Relaxed structures: Mg2Cd3Te5

In Mg2Cd3Te5, one Cd atom in 9 (site 1 of 2) was replaced by V or Hg. All runs used one cell of 30 atoms, in which the atoms and the lattice relaxed.

Mg2Cd3Te5 (Cm), relaxed in HSE06:
{"group": "Cm", "cell": {"a": 7.982, "b": 23.071, "c": 4.618, "beta": 125.34}, "sites": [["Cd", "2a", 0.5, 0.5, 0.0002], ["Cd", "4b", 0.4995, 0.3002, 0.9996], ["Mg", "4b", 0.0008, 0.4005, 0.0007], ["Te", "2a", 0.2548, 0, 0.7549], ["Te", "4b", 0.2439, 0.4001, 0.7438], ["Te", "4b", 0.2534, 0.1986, 0.7534]]}

Mg2Cd3Te5 (Cm), relaxed in PBEsol:
{"group": "Cm", "cell": {"a": 7.914, "b": 22.882, "c": 4.58, "beta": 125.35}, "sites": [["Cd", "2a", 0.4997, 0.5, 0.9998], ["Cd", "4b", 0.0006, 0.1999, 0.0006], ["Mg", "4b", 0.4992, 0.0998, 0.9991], ["Te", "2a", 0.2469, 0.5, 0.2469], ["Te", "4b", 0.2483, 0.3007, 0.2483], ["Te", "4b", 0.2537, 0.0999, 0.2536]]}

Mg2Cd3Te5 (Cm), relaxed in r2SCAN:
{"group": "Cm", "cell": {"a": 7.978, "b": 23.064, "c": 4.616, "beta": 125.35}, "sites": [["Cd", "2a", 0.0002, 0, 0], ["Cd", "4b", 0.4992, 0.3002, 0.9992], ["Mg", "4b", 0.0009, 0.4004, 0.0012], ["Te", "2a", 0.2551, 0, 0.7548], ["Te", "4b", 0.244, 0.4002, 0.7441], ["Te", "4b", 0.2532, 0.1986, 0.7531]]}

V substituting for Cd (site 1 of 2) in Mg2Cd3Te5 (Cm), 1 in 9, spin-polarized, relaxed in HSE06:
30
Lattice="-4.64 0 -6.5379 -9.2011 0 6.4818 -2.32 11.4803 -3.269" pbc="T T T"
Mg -9.258 9.223 -6.591
Mg -4.639 9.172 -6.505
Te -11.561 9.194 -4.993
Te -6.97 9.183 -4.971
Te -6.962 4.559 -4.906
Mg -6.938 2.257 -3.322
Cd -11.55 6.9 -3.313
Cd -6.949 6.893 -3.292
Mg -2.319 2.309 -3.236
Te -9.241 2.286 -1.724
Te -4.65 2.297 -1.703
Te -13.859 6.905 -1.662
Te -9.256 6.928 -1.638
Te -4.642 6.921 -1.637
Cd -13.844 4.552 -0.064
V -13.711 0 0
Cd -9.189 0 -0.04
Cd -4.582 0 -0.032
Cd -9.23 4.58 -0.044
Cd -4.629 4.587 -0.023
Mg -9.255 9.205 -0.014
Te -2.221 0 1.548
Te -6.893 0 1.628
Te -11.539 4.575 1.607
Te -6.936 4.552 1.631
Te -11.561 9.271 1.587
Te -11.476 0 1.667
Cd -11.524 6.928 3.205
Mg -6.935 2.276 3.255
Te -9.241 2.21 4.855

V substituting for Cd (site 1 of 2) in Mg2Cd3Te5 (Cm), 1 in 9, spin-polarized, relaxed in PBEsol:
30
Lattice="-4.6028 0 -6.481 -9.1116 0 6.4142 -2.3014 11.356 -3.2405" pbc="T T T"
Mg -9.167 9.127 -6.552
Mg -4.602 9.06 -6.448
Te -11.456 9.095 -4.956
Te -6.906 4.525 -4.878
Te -6.912 9.085 -4.918
Mg -6.866 2.229 -3.311
Cd -11.445 6.824 -3.298
Cd -6.893 6.82 -3.262
Mg -2.301 2.296 -3.207
Te -9.154 2.261 -1.715
Te -4.611 2.271 -1.677
Te -13.734 6.806 -1.671
Te -9.182 6.85 -1.634
Te -4.604 6.831 -1.637
Cd -9.107 0 -0.056
Cd -13.717 4.482 -0.079
Cd -9.144 4.532 -0.057
V -13.553 0 0.022
Cd -4.531 0 -0.025
Cd -4.592 4.536 -0.022
Mg -9.185 9.111 -0.004
Te -2.149 0 1.474
Te -11.388 0 1.616
Te -6.834 0 1.593
Te -6.88 4.506 1.606
Te -11.433 4.55 1.569
Te -11.469 9.234 1.612
Mg -6.883 2.245 3.236
Cd -11.416 6.874 3.161
Te -9.167 2.121 4.853

V substituting for Cd (site 1 of 2) in Mg2Cd3Te5 (Cm), 1 in 9, spin-polarized, relaxed in r2SCAN:
30
Lattice="-4.6409 0 -6.5303 -9.1969 0 6.47 -2.3205 11.4704 -3.2652" pbc="T T T"
Mg -9.256 9.217 -6.591
Mg -4.638 9.164 -6.494
Te -11.558 9.187 -4.995
Te -6.972 9.176 -4.97
Te -6.964 4.557 -4.904
Mg -6.935 2.254 -3.326
Cd -11.547 6.894 -3.315
Cd -6.952 6.889 -3.29
Mg -2.318 2.307 -3.229
Te -9.238 2.284 -1.729
Te -4.652 2.294 -1.704
Te -13.855 6.898 -1.664
Te -9.258 6.925 -1.636
Te -4.644 6.914 -1.639
Cd -13.839 4.545 -0.069
V -13.696 0 0.009
Cd -9.183 0 -0.046
Cd -4.582 0 -0.032
Cd -9.227 4.576 -0.049
Cd -4.631 4.582 -0.025
Mg -9.257 9.199 -0.009
Te -2.209 0 1.528
Te -6.893 0 1.626
Te -6.937 4.545 1.629
Te -11.534 4.572 1.601
Te -11.561 9.28 1.594
Te -11.477 0 1.653
Cd -11.519 6.926 3.196
Mg -6.937 2.271 3.256
Te -9.241 2.191 4.86

Hg substituting for Cd (site 1 of 2) in Mg2Cd3Te5 (Cm), 1 in 9, relaxed in HSE06:
30
Lattice="-4.6191 0 -6.5088 -9.237 0 6.5079 -2.3095 11.5385 -3.2544" pbc="T T T"
Mg -9.235 9.239 -6.506
Mg -4.624 9.242 -6.504
Te -6.932 0 -4.85
Te -6.929 4.586 -4.86
Te -11.544 9.234 -4.923
Te -6.93 9.234 -4.92
Mg -6.925 2.299 -3.252
Cd -11.546 6.929 -3.258
Cd -6.93 6.929 -3.257
Mg -2.314 2.296 -3.25
Te -9.235 2.305 -1.668
Te -4.62 2.305 -1.666
Te -13.855 6.955 -1.605
Te -9.238 6.955 -1.603
Te -4.619 6.953 -1.606
Cd -9.237 0 -0.003
Cd -4.619 0 -0.002
Hg -0.001 0 -0.001
Cd -13.855 4.61 -0.003
Cd -9.237 4.609 -0.004
Cd -4.62 4.61 -0.002
Mg -9.235 9.244 0.006
Te -11.546 4.584 1.649
Te -11.548 9.231 1.585
Te -11.543 0 1.657
Te -6.928 0 1.658
Te -6.929 4.583 1.651
Mg -6.925 2.294 3.261
Cd -11.546 6.929 3.252
Te -9.238 2.308 4.839

Hg substituting for Cd (site 1 of 2) in Mg2Cd3Te5 (Cm), 1 in 9, relaxed in PBEsol:
30
Lattice="-4.5826 0 -6.4539 -9.1628 0 6.4523 -2.2913 11.4461 -3.227" pbc="T T T"
Mg -9.162 9.158 -6.451
Mg -4.587 9.161 -6.448
Te -11.452 9.16 -4.865
Te -6.875 9.16 -4.863
Te -6.883 0 -4.816
Te -6.874 4.564 -4.831
Mg -6.871 2.289 -3.224
Mg -2.296 2.285 -3.222
Cd -11.454 6.872 -3.231
Cd -6.874 6.871 -3.23
Te -9.161 2.286 -1.638
Te -4.584 2.286 -1.636
Te -13.745 6.886 -1.605
Te -9.164 6.885 -1.602
Te -4.582 6.883 -1.604
Cd -9.161 0 -0.001
Cd -4.584 0 0
Hg -0.001 0 0.001
Cd -13.745 4.577 -0.004
Cd -9.163 4.575 -0.005
Cd -4.583 4.575 -0.003
Mg -9.16 9.163 0.005
Te -11.446 0 1.635
Te -6.873 0 1.635
Te -11.454 4.56 1.622
Te -6.873 4.562 1.625
Te -11.455 9.151 1.583
Mg -6.869 2.284 3.232
Cd -11.453 6.869 3.223
Te -9.164 2.296 4.81

Hg substituting for Cd (site 1 of 2) in Mg2Cd3Te5 (Cm), 1 in 9, relaxed in r2SCAN:
30
Lattice="-4.619 0 -6.5055 -9.2366 0 6.5046 -2.3095 11.5376 -3.2527" pbc="T T T"
Mg -9.235 9.237 -6.501
Mg -4.625 9.24 -6.499
Te -6.928 4.585 -4.859
Te -11.544 9.233 -4.919
Te -6.93 9.233 -4.917
Te -6.937 0 -4.842
Cd -11.546 6.927 -3.257
Cd -6.929 6.926 -3.257
Mg -6.925 2.301 -3.248
Mg -2.315 2.298 -3.247
Te -9.234 2.305 -1.666
Te -4.62 2.305 -1.664
Te -13.855 6.955 -1.606
Te -9.238 6.955 -1.604
Te -4.619 6.953 -1.607
Cd -9.235 0 -0.002
Cd -4.62 0 -0.001
Hg -0.001 0 -0.001
Cd -13.855 4.612 -0.004
Cd -9.236 4.61 -0.005
Cd -4.62 4.611 -0.004
Mg -9.233 9.243 0.007
Te -11.546 4.583 1.646
Te -6.928 4.583 1.649
Te -11.547 9.224 1.58
Te -11.538 0 1.661
Te -6.928 0 1.659
Cd -11.545 6.926 3.249
Mg -6.924 2.295 3.259
Te -9.238 2.314 4.833
